Relaxed structures: PtNi2

In PtNi2, every Ni atom was replaced by Co, Cu or Pd. Each began in the structure of PtNi2, and the atoms and the lattice relaxed within its symmetry.

PtNi2 (Cmcm), spin-polarized, relaxed in r2SCAN-L (VASP):
{"group": "Cmcm", "cell": {"a": 3.631, "b": 11.095, "c": 3.73}, "sites": [["Ni", "4c", 0, 0.0884, 0.75], ["Ni", "4c", 0, 0.2511, 0.25], ["Pt", "4c", 0, 0.4113, 0.75]]}

PtNi2 (Cmcm), spin-polarized, relaxed in r2SCAN+rVV10 (our DFT code):
{"group": "Cmcm", "cell": {"a": 3.597, "b": 10.985, "c": 3.69}, "sites": [["Ni", "4c", 0, 0.0881, 0.75], ["Ni", "4c", 0, 0.2511, 0.25], ["Pt", "4c", 0, 0.4114, 0.75]]}

PtNi2 (Cmcm), spin-polarized, relaxed in HSE06 (our DFT code):
{"group": "Cmcm", "cell": {"a": 3.675, "b": 10.964, "c": 3.832}, "sites": [["Ni", "4c", 0, 0.0859, 0.75], ["Ni", "4c", 0, 0.2515, 0.25], ["Pt", "4c", 0, 0.4127, 0.75]]}

PtNi2 (Cmcm), spin-polarized, relaxed in HSE03 (our DFT code):
{"group": "Cmcm", "cell": {"a": 3.673, "b": 10.976, "c": 3.832}, "sites": [["Ni", "4c", 0, 0.086, 0.75], ["Ni", "4c", 0, 0.2515, 0.25], ["Pt", "4c", 0, 0.4126, 0.75]]}

PtNi2 (Cmcm), spin-polarized, relaxed in WC (SIESTA):
{"group": "Cmcm", "cell": {"a": 3.602, "b": 10.965, "c": 3.687}, "sites": [["Ni", "4c", 0, 0.0882, 0.75], ["Ni", "4c", 0, 0.2508, 0.25], ["Pt", "4c", 0, 0.4115, 0.75]]}

PtCo2 (Cmcm), spin-polarized, relaxed in r2SCAN (our DFT code):
{"group": "Cmcm", "cell": {"a": 3.671, "b": 10.853, "c": 3.771}, "sites": [["Co", "4c", 0, 0.094, 0.75], ["Co", "4c", 0, 0.2509, 0.25], ["Pt", "4c", 0, 0.4128, 0.75]]}

PtCo2 (Cmcm), spin-polarized, relaxed in PBEsol (our DFT code):
{"group": "Cmcm", "cell": {"a": 3.616, "b": 10.893, "c": 3.698}, "sites": [["Co", "4c", 0, 0.0911, 0.75], ["Co", "4c", 0, 0.2512, 0.25], ["Pt", "4c", 0, 0.412, 0.75]]}

PtCo2 (Cmcm), spin-polarized, relaxed in r2SCAN+rVV10 (our DFT code):
{"group": "Cmcm", "cell": {"a": 3.657, "b": 10.819, "c": 3.755}, "sites": [["Co", "4c", 0, 0.0937, 0.75], ["Co", "4c", 0, 0.2509, 0.25], ["Pt", "4c", 0, 0.4128, 0.75]]}

PtCo2 (Cmcm), spin-polarized, relaxed in HSE03 (our DFT code):
{"group": "Cmcm", "cell": {"a": 3.821, "b": 11.362, "c": 3.73}, "sites": [["Co", "4c", 0, 0.0832, 0.25], ["Co", "4c", 0, 0.2473, 0.75], ["Pt", "4c", 0, 0.4096, 0.25]]}

PtCu2 (Cmcm), relaxed in r2SCAN (our DFT code):
{"group": "Cmcm", "cell": {"a": 3.679, "b": 11.08, "c": 3.786}, "sites": [["Cu", "4c", 0, 0.0874, 0.75], ["Cu", "4c", 0, 0.2504, 0.25], ["Pt", "4c", 0, 0.4117, 0.75]]}

PtCu2 (Cmcm), relaxed in PBEsol (our DFT code):
{"group": "Cmcm", "cell": {"a": 3.66, "b": 11.023, "c": 3.769}, "sites": [["Cu", "4c", 0, 0.0874, 0.75], ["Cu", "4c", 0, 0.2504, 0.25], ["Pt", "4c", 0, 0.4121, 0.75]]}

PtCu2 (Cmcm), relaxed in r2SCAN+rVV10 (our DFT code):
{"group": "Cmcm", "cell": {"a": 3.66, "b": 11.036, "c": 3.773}, "sites": [["Cu", "4c", 0, 0.0875, 0.75], ["Cu", "4c", 0, 0.2505, 0.25], ["Pt", "4c", 0, 0.4118, 0.75]]}

PtCu2 (Cmcm), relaxed in HSE03 (our DFT code):
{"group": "Cmcm", "cell": {"a": 3.737, "b": 11.062, "c": 3.813}, "sites": [["Cu", "4c", 0, 0.0867, 0.75], ["Cu", "4c", 0, 0.25, 0.25], ["Pt", "4c", 0, 0.4125, 0.75]]}

PtPd2 (Cmcm), relaxed in r2SCAN (our DFT code):
{"group": "Cmcm", "cell": {"a": 3.945, "b": 11.731, "c": 3.89}, "sites": [["Pd", "4c", 0, 0.0842, 0.25], ["Pd", "4c", 0, 0.2517, 0.75], ["Pt", "4c", 0, 0.4176, 0.25]]}

PtPd2 (Cmcm), relaxed in PBEsol (our DFT code):
{"group": "Cmcm", "cell": {"a": 3.903, "b": 11.647, "c": 3.872}, "sites": [["Pd", "4c", 0, 0.0841, 0.25], ["Pd", "4c", 0, 0.2512, 0.75], ["Pt", "4c", 0, 0.4173, 0.25]]}

PtPd2 (Cmcm), relaxed in r2SCAN-L (VASP):
{"group": "Cmcm", "cell": {"a": 3.976, "b": 11.821, "c": 3.926}, "sites": [["Pd", "4c", 0, 0.0842, 0.25], ["Pd", "4c", 0, 0.2515, 0.75], ["Pt", "4c", 0, 0.4174, 0.25]]}

PtPd2 (Cmcm), relaxed in r2SCAN+rVV10 (our DFT code):
{"group": "Cmcm", "cell": {"a": 3.925, "b": 11.679, "c": 3.876}, "sites": [["Pd", "4c", 0, 0.0842, 0.25], ["Pd", "4c", 0, 0.2516, 0.75], ["Pt", "4c", 0, 0.4174, 0.25]]}

PtPd2 (Cmcm), relaxed in HSE06 (our DFT code):
{"group": "Cmcm", "cell": {"a": 3.959, "b": 11.698, "c": 3.868}, "sites": [["Pd", "4c", 0, 0.0845, 0.25], ["Pd", "4c", 0, 0.253, 0.75], ["Pt", "4c", 0, 0.4183, 0.25]]}

PtPd2 (Cmcm), relaxed in HSE03 (our DFT code) (doubtful: it relaxed to a cell whose proportions differ from the given one's by over 8%):
{"group": "Cmcm", "cell": {"a": 4.031, "b": 12.176, "c": 3.668}, "sites": [["Pd", "4c", 0, 0.085, 0.25], ["Pd", "4c", 0, 0.2541, 0.75], ["Pt", "4c", 0, 0.4189, 0.25]]}

PtPd2 (Cmcm), relaxed in WC (SIESTA):
{"group": "Cmcm", "cell": {"a": 3.917, "b": 11.669, "c": 3.877}, "sites": [["Pd", "4c", 0, 0.0841, 0.25], ["Pd", "4c", 0, 0.2513, 0.75], ["Pt", "4c", 0, 0.4173, 0.25]]}

PtPd2 (Cmcm), held on the lattice of PtNi2, relaxed in r2SCAN (our DFT code):
{"group": "Cmcm", "cell": {"a": 3.612, "b": 11.027, "c": 3.703}, "sites": [["Pd", "4c", 0, 0.0846, 0.75], ["Pd", "4c", 0, 0.2509, 0.25], ["Pt", "4c", 0, 0.4165, 0.75]]}

PtPd2 (Cmcm), held on the lattice of PtNi2, relaxed in PBEsol (our DFT code):
{"group": "Cmcm", "cell": {"a": 3.591, "b": 10.964, "c": 3.679}, "sites": [["Pd", "4c", 0, 0.0845, 0.75], ["Pd", "4c", 0, 0.2508, 0.25], ["Pt", "4c", 0, 0.4165, 0.75]]}

PtPd2 (Cmcm), held on the lattice of PtNi2, relaxed in r2SCAN+rVV10 (our DFT code):
{"group": "Cmcm", "cell": {"a": 3.597, "b": 10.984, "c": 3.691}, "sites": [["Pd", "4c", 0, 0.0846, 0.75], ["Pd", "4c", 0, 0.2509, 0.25], ["Pt", "4c", 0, 0.4165, 0.75]]}

PtPd2 (Cmcm), held on the lattice of PtNi2, relaxed in HSE03 (our DFT code):
{"group": "Cmcm", "cell": {"a": 3.674, "b": 10.975, "c": 3.832}, "sites": [["Pd", "4c", 0, 0.0846, 0.75], ["Pd", "4c", 0, 0.2511, 0.25], ["Pt", "4c", 0, 0.4168, 0.75]]}
